PbCu2O3 (Cmmm)

This crystal was built from PbPd2O3 (Cmmm; itself made from SrCu2O3 by substitution) by replacing Pd by Cu.

The geometry is from r2SCAN (VASP, 520 eV cutoff) under symmetry constraints. Values from PBEsol (VASP) and the machine-learned potential PET-OMat-S follow a separate relaxation.

Computing times, on virtual CPUs of a shared Intel Xeon server
Method | k-points | One run
r2SCAN (VASP) | 10×10×11 | not given
r2SCAN (GPAW) | 10×10×11 | 12 min on 8 CPUs
PBEsol (VASP) | 10×10×11 | not given
r2SCAN+rVV10 (VASP) | 10×10×11 | not given
PET-OMat-S | n/a | under 1 s on 1 CPU
One run is the wall time to compute the 6-atom cell from scratch, at fixed geometry with those k-points, plus any analysis of its bands, orbitals and charges, which differs between methods.

A machine-learned potential finds that this structure, once disturbed, distorts and gains at least 30 meV per atom. The density of states is a broadened average over interpolated bands, and can be 20% or more from the value at the Fermi level itself.

data_PbCu2O3
_symmetry_space_group_name_H-M 'Cmmm'
_symmetry_Int_Tables_number 65
_cell_length_a 3.914
_cell_length_b 11.631
_cell_length_c 3.606
_cell_angle_alpha 90
_cell_angle_beta 90
_cell_angle_gamma 90
loop_
_atom_site_label
_atom_site_fract_x
_atom_site_fract_y
_atom_site_fract_z
O1 0 0.1728 0
O2 0 0.5 0
Cu1 0 0.336 0
Pb1 0 0 0.5

Method | Formation energy (eV/atom) | Volume per atom (Å³) | Bulk modulus (GPa) | Density of states at E_F (states/eV per atom)
r2SCAN | −0.814 | 13.68 | n/a | 0.32
PBEsol | −0.719 | 13.49 | n/a | 0.33
PET-OMat-S | n/a | 14.04 | 99 | n/a

It has no band gap in r2SCAN, and the states at the Fermi level are mainly Cu d and O p. In GPAW, r2SCAN gives a formation energy of −0.746 eV/atom.

At 0 K, PET-OMat-S finds it unstable, with imaginary vibration at the zone centre (down to 130i cm⁻¹).